Relaxed structures: Ga5P4As

In Ga5P4As, a fraction x of the As atoms was replaced by Sb. Every composition used one cell of 20 atoms with 2 of these sites, and the atoms and the lattice relaxed.

Ga5P4As (Cm), relaxed in PBE (ABINIT):
{"group": "Cm", "cell": {"a": 6.8, "b": 3.93, "c": 16.194, "beta": 98.01}, "sites": [["As", "2a", 0.4502, 0.5, 0.8503], ["Ga", "2a", 0.0017, 0, 0.0049], ["Ga", "2a", 0.0984, 0.5, 0.7949], ["Ga", "2a", 0.1989, 0, 0.5976], ["Ga", "2a", 0.2999, 0.5, 0.4], ["Ga", "2a", 0.401, 0, 0.2024], ["P", "2a", 0.0485, 0.5, 0.6464], ["P", "2a", 0.1495, 0, 0.4488], ["P", "2a", 0.2506, 0.5, 0.2512], ["P", "2a", 0.3512, 0, 0.0535]]}

Ga5P4Sb (Cm), relaxed in PBE (ABINIT):
{"group": "Cm", "cell": {"a": 6.916, "b": 3.995, "c": 16.515, "beta": 97.99}, "sites": [["Ga", "2a", 0.0973, 0.5, 0.7921], ["Ga", "2a", 0.2001, 0, 0.6002], ["Ga", "2a", 0.3026, 0.5, 0.4081], ["Ga", "2a", 0.4054, 0, 0.2171], ["Ga", "2a", 0.4946, 0.5, 0.984], ["P", "2a", 0.1462, 0.5, 0.9387], ["P", "2a", 0.2488, 0, 0.7463], ["P", "2a", 0.3515, 0.5, 0.5541], ["P", "2a", 0.4539, 0, 0.3616], ["Sb", "2a", 0.0495, 0, 0.148]]}
